Relaxed structures: Zr3Ti2S10

In Zr3Ti2S10, one S atom in 20 (site 2 of 5) was replaced by Se, Br or Sb. All runs used one cell of 30 atoms, in which the atoms and the lattice relaxed.

Se substituting for S (site 2 of 5) in Zr3Ti2S10 (P-1), 1 in 20, relaxed in r2SCAN+D3(BJ):
30
Lattice="-6.6135 1.7921 0.0127 -0.0004 7.167 -0.0002 0.6476 -3.5832 -13.6341" pbc="T T T"
S -1.146 -1.792 -13.367
S -1.148 1.792 -13.368
S -5.671 1.796 -11.075
S -5.656 5.372 -11.086
Zr -0.823 -1.805 -10.807
Zr -0.825 1.806 -10.81
Se -2.769 -0.002 -10.571
S -2.617 3.585 -10.499
S -0.596 -1.784 -8.277
S -0.599 1.786 -8.277
Ti -2.221 -0.001 -8.057
Ti -2.297 3.58 -8.077
S -3.938 1.797 -7.894
S -3.939 5.371 -7.892
S -2.017 0.001 -5.69
S -2.009 3.583 -5.711
Ti -3.702 1.795 -5.526
Ti -3.676 5.378 -5.528
S -5.357 3.584 -5.342
S -5.352 7.166 -5.344
S -3.336 1.796 -3.105
S -3.336 5.373 -3.102
Zr -5.115 3.585 -2.816
Zr -5.113 7.166 -2.809
S -0.299 -0.002 -2.562
S -0.298 3.586 -2.56
S -4.829 3.584 -0.259
S -4.825 7.168 -0.257
Zr -0.01 0 -0.021
Zr -0.01 3.583 -0.013

Se substituting for S (site 2 of 5) in Zr3Ti2S10 (P-1), 1 in 20, relaxed in rVV10:
30
Lattice="-6.6279 1.8106 0.0395 -0.0003 7.2414 0.0003 0.7039 -3.6212 -13.7283" pbc="T T T"
S -1.112 -1.808 -13.463
S -1.115 1.807 -13.462
S -5.62 1.815 -11.123
S -5.607 5.426 -11.13
Zr -0.776 -1.829 -10.873
Zr -0.776 1.827 -10.884
Se -2.753 -0.004 -10.629
S -2.589 3.621 -10.579
S -0.538 -1.804 -8.323
S -0.542 1.806 -8.32
Ti -2.112 0.001 -8.099
Ti -2.336 3.611 -8.113
S -3.931 1.813 -7.945
S -3.934 5.427 -7.937
S -1.985 0 -5.701
S -1.974 3.621 -5.74
Ti -3.655 5.437 -5.559
Ti -3.708 1.807 -5.549
S -5.37 3.62 -5.359
S -5.36 7.241 -5.368
S -3.318 1.817 -3.104
S -3.318 5.427 -3.092
Zr -5.111 3.625 -2.818
Zr -5.112 7.238 -2.798
S -0.308 -0.005 -2.588
S -0.304 3.626 -2.587
S -4.828 3.619 -0.228
S -4.82 7.244 -0.229
Zr -0.015 0.003 -0.03
Zr -0.013 3.618 -0.012

Br substituting for S (site 2 of 5) in Zr3Ti2S10 (P-1), 1 in 20, spin-polarized, relaxed in r2SCAN+D3(BJ):
30
Lattice="-6.6397 1.7857 -0.0026 0.0044 7.1586 0.0012 0.6154 -3.581 -13.6664" pbc="T T T"
S -1.183 -1.793 -13.378
S -1.186 1.79 -13.382
S -5.731 1.789 -11.124
S -5.676 5.353 -11.134
Zr -0.788 -1.856 -10.838
Zr -0.797 1.85 -10.831
Br -2.823 -0.001 -10.682
S -2.611 3.581 -10.551
S -0.634 -1.76 -8.322
S -0.63 1.754 -8.319
Ti -2.274 3.579 -8.073
Ti -2.306 0 -7.906
S -3.952 1.778 -7.91
S -3.953 5.379 -7.91
S -2.01 -0.005 -5.665
S -2.016 3.576 -5.712
Ti -3.74 1.825 -5.524
Ti -3.728 5.322 -5.533
S -5.417 3.577 -5.374
S -5.399 7.159 -5.365
S -3.366 1.787 -3.118
S -3.36 5.362 -3.111
Zr -5.138 7.147 -2.878
Zr -5.145 3.584 -2.845
S -0.324 0.004 -2.59
S -0.312 3.578 -2.568
S -4.866 3.567 -0.287
S -4.868 7.161 -0.279
Zr -0.029 -0.007 -0.103
Zr -0.015 3.585 -0.035

Br substituting for S (site 2 of 5) in Zr3Ti2S10 (P-1), 1 in 20, spin-polarized, relaxed in rVV10:
30
Lattice="-6.6571 1.8054 0.0227 0.0018 7.228 -0.0029 0.6724 -3.6083 -13.7617" pbc="T T T"
S -1.149 -1.804 -13.478
S -1.154 1.815 -13.487
S -5.689 1.816 -11.171
S -5.63 5.413 -11.185
Zr -0.743 -1.87 -10.916
Zr -0.753 1.877 -10.907
Br -2.806 0.006 -10.761
S -2.592 3.622 -10.62
S -0.579 -1.772 -8.372
S -0.575 1.778 -8.37
Ti -2.231 3.625 -8.121
S -3.944 1.799 -7.956
S -3.947 5.44 -7.957
Ti -2.275 0.011 -7.936
S -1.976 0 -5.681
S -1.988 3.616 -5.734
Ti -3.727 5.37 -5.56
Ti -3.736 1.85 -5.549
S -5.43 3.618 -5.402
S -5.414 7.233 -5.39
S -3.349 1.807 -3.117
S -3.343 5.416 -3.112
Zr -5.14 7.217 -2.88
Zr -5.15 3.621 -2.837
S -0.333 0.005 -2.619
S -0.322 3.612 -2.598
S -4.863 3.604 -0.264
S -4.868 7.232 -0.255
Zr -0.032 -0.01 -0.11
Zr -0.02 3.621 -0.041

Sb substituting for S (site 2 of 5) in Zr3Ti2S10 (P-1), 1 in 20, relaxed in r2SCAN+D3(BJ):
30
Lattice="-6.6492 1.7634 0.0127 0.0203 7.1272 0.0103 0.6366 -3.581 -13.6662" pbc="T T T"
S -1.197 -1.792 -13.409
S -1.163 1.765 -13.353
S -5.696 1.695 -11.12
S -5.649 5.347 -11.116
Zr -0.844 -1.84 -10.853
Zr -0.727 1.803 -10.799
Sb -3.088 0.025 -10.637
S -2.628 3.511 -10.514
S -0.587 -1.799 -8.325
S -0.564 1.755 -8.281
Ti -2.141 -0.015 -8.007
Ti -2.314 3.552 -8.029
S -3.923 1.782 -7.898
S -3.918 5.319 -7.896
S -1.982 3.545 -5.701
S -2.013 -0.024 -5.637
Ti -3.683 1.742 -5.534
Ti -3.667 5.351 -5.53
S -5.358 3.548 -5.353
S -5.343 7.113 -5.351
S -3.356 1.767 -3.088
S -3.344 5.316 -3.08
Zr -5.124 3.547 -2.856
Zr -5.115 7.107 -2.802
S -0.305 -0.003 -2.594
S -0.291 3.575 -2.588
S -4.893 3.539 -0.256
S -4.871 7.106 -0.25
Zr -0.052 0.003 -0.081
Zr -0.044 3.559 -0.062

Sb substituting for S (site 2 of 5) in Zr3Ti2S10 (P-1), 1 in 20, relaxed in rVV10:
30
Lattice="-6.7056 1.7818 0.0315 0.0208 7.2029 0.0114 0.6796 -3.621 -13.7481" pbc="T T T"
S -1.187 -1.812 -13.493
S -1.156 1.781 -13.441
S -5.715 1.72 -11.169
S -5.66 5.393 -11.162
Zr -0.81 -1.865 -10.905
Zr -0.701 1.824 -10.86
Sb -3.092 0.016 -10.701
S -2.619 3.552 -10.582
S -0.548 -1.821 -8.357
S -0.526 1.772 -8.317
Ti -2.331 3.587 -8.054
Ti -2.087 -0.016 -8.028
S -3.93 1.795 -7.947
S -3.926 5.379 -7.943
S -1.972 3.581 -5.714
S -2 -0.026 -5.643
Ti -3.705 1.756 -5.555
Ti -3.681 5.412 -5.553
S -5.396 3.585 -5.379
S -5.378 7.187 -5.381
S -3.373 1.785 -3.081
S -3.361 5.372 -3.07
Zr -5.158 3.586 -2.862
Zr -5.153 7.181 -2.798
S -0.312 -0.004 -2.628
S -0.296 3.615 -2.621
S -4.942 3.575 -0.231
S -4.917 7.182 -0.227
Zr -0.068 0.005 -0.094
Zr -0.061 3.596 -0.07
